Trigonal TiSnPtTe6 from first principles

This crystal was derived from TiSnPtS6 (R3; itself made from SnS2 by substitution) by replacing S by Te.

Method
r2SCAN+D3(BJ): meta-GGA DFT (VASP), gave the structure
rev-vdW-DF2: plane-wave DFT (VASP), relaxed for itself
TASK: meta-GGA DFT (VASP), at the r2SCAN+D3(BJ) geometry
LDA: plane-wave DFT (GPAW), at the r2SCAN+D3(BJ) geometry

Computing times, on virtual CPUs of a shared Intel Xeon server
Method | k-points | One run
r2SCAN+D3(BJ) (VASP) | 6×6×6 | not given
r2SCAN+D3(BJ) (GPAW) | 6×6×6 | 3.5 min on 8 CPUs
rev-vdW-DF2 (VASP) | 6×6×6 | not given
LDA (GPAW) | 6×6×6 | 4.3 min on 2 CPUs
r2SCAN (VASP) | 6×6×6 | not given
TASK (VASP) | 6×6×6 | not given
HSE06+D3(BJ) (VASP) | 3×3×3 | not given
PBEsol+DMFT (w2dynamics) | 6×6×6 | not given
One run is the wall time to compute the 9-atom cell from scratch, at fixed geometry with those k-points, plus any analysis of its bands, orbitals and charges, which differs between methods. DMFT's k-points and times are for primitive cells, which can have fewer atoms, and one run covers its bands and all the iterations of its loop.

TASK is a meta-GGA for band gaps, whose exchange depends strongly on the kinetic energy density, with LDA correlation. The density of states is a broadened average over interpolated bands, and can be 20% or more from the value at the Fermi level itself.

Structure
{"space_group": "R3 (No. 146, hexagonal axes)", "abc_angstrom": [7.083, 7.083, 17.728], "angles": [90, 90, 120], "sites": [["Te", "9b", 0.3284, 0.0288, 0.247], ["Te", "9b", 0.3155, 0.3439, 0.0867], ["Ti", "3a", 0, 0, 0.0011], ["Sn", "3a", 0, 0, 0.6651], ["Pt", "3a", 0, 0, 0.333]]}

Properties
Property | r2SCAN+D3(BJ) | rev-vdW-DF2 | TASK | LDA
Formation energy (eV/atom) | −0.404 | −0.344 | n/a | n/a
Volume per atom (Å³) | 28.53 | 28.41 | n/a | n/a
Density of states at E_F (states/eV per atom) | 0.56 | 0.70 | 0.49 | 0.69

It has no band gap in r2SCAN+D3(BJ), and the states at the Fermi level are mainly Te p and Ti d. Dynamical mean-field theory (PBEsol+DMFT in w2dynamics; U = 3.7 eV and J = 0.57 eV on Ti d; a static U of 2 eV on Te p) describes the paramagnet at 600 K. Such results depend on U and J, and some true Mott insulators stay metals. The paramagnet is a Fermi liquid. It has a mass enhancement of 1.1 and no large unscreened d moment.